Magnetic moments of ScMn2O4 (Imma)

The starting structure is Materials Project mp-1219298.

VASP relaxed the atoms and the lattice in PBE+U, with PBE PAW potentials (O, Sc_sv, Mn_pv), a 520 eV cutoff, Gaussian smearing of 0.05 eV, U = 3.9 eV on Mn d and 5×5×5 k-points along the computed cell's own vectors. r2SCAN was run once at that geometry, with no U, from the same starting spins. The spins are collinear and spin–orbit coupling is left out, so no moment has an orbital part. An atom's moment is the part within a sphere round it, so the atoms' moments needn't add up to the cell's. In a test, such moments on V to Ni lay typically 0.2 to 0.4 μB from measured ordered moments. In a test, a search of spin orders like the one below ended with antiparallel spins for three in four known antiferromagnets, and with parallel ones for seven in eight ferromagnets.

Computing times, on virtual CPUs of a shared server
Method | k-points | Work | Runs | Total CPU time
PBE+U (VASP) | 5×5×5 | 1 cell of 14 atoms, relaxed | 6 | 92 min
r2SCAN (VASP) | 5×5×5 | 1 cell of 14 atoms, fixed geometry | 1 | 49 min
A total includes any relaxation, mostly from another method's geometry, and further runs for band edges, spin states, other properties or references, whose cells and meshes can differ.

A machine-learned potential finds that the relaxed structure, once disturbed, distorts and gains about 17 meV per atom or more. The PBE+U formation energy is against the pure elements, each relaxed by the same method but with no U on Mn. It includes the fitted corrections of Wang et al. (2021) that the Materials Project uses: −0.687 eV for each O and −1.668 eV for each Mn. In a test on known compounds, such values lay typically 0.05 eV per atom from measured enthalpies, and over 0.18 in one case of ten. It doesn't show whether the crystal is stable against other compounds.

Net spin moment of the 14-atom cell: PBE+U gives 0.00 μB, r2SCAN gives 0.00 μB
Formation energy: PBE+U gives −2.696 eV/atom
Volume: PBE+U gives 12.22 Å³ per atom

In PBE+U the state given has antiparallel spins that cancel, and a gap at the computed k-points. Its spins started with sizes of 5 μB on Mn. The crystal was first relaxed from a start with parallel spins, and two other patterns of signs were then tried at that geometry. The lower lay 15 meV per atom of Mn below the first state, so it was relaxed in its turn and is the one given. The first had parallel spins, with a net moment of 18.00 μB for this cell. An order that wasn't tried may lie lower. The relaxation kept the symmetry of the atoms and their starting spins. Any distortions of under 0.02 Å were then averaged out.

The crystal is orthorhombic (Imma). Its 14-atom cell in extended XYZ format, in Å:
14
Lattice="-3.0005 3.1189 4.5711 3.0005 -3.1189 4.5711 3.0005 3.1189 -4.5711" pbc="T T T"
O 3.001 -0.23 2.183
O 0 0.23 6.755
O 3.001 2.889 -2.183
O 0 3.349 2.388
O -1.383 1.559 4.607
O 1.383 1.559 4.607
O 1.617 1.559 -0.035
O 4.384 1.559 -0.035
Sc 3.001 0 0
Sc 0 0 4.571
Mn 0 1.559 1.189
Mn 3.001 1.559 3.382
Mn 1.5 1.559 -2.286
Mn 1.5 -1.559 2.286

Spin moments in μB, in the same order of atoms:
PBE+U: 0.00 0.00 0.00 0.00 −0.05 0.02 0.05 −0.02 0.00 0.00 4.56 −4.56 3.89 −3.89
r2SCAN: 0.00 0.00 0.00 0.00 −0.09 0.01 0.09 −0.01 0.00 0.00 4.44 −4.44 3.76 −3.76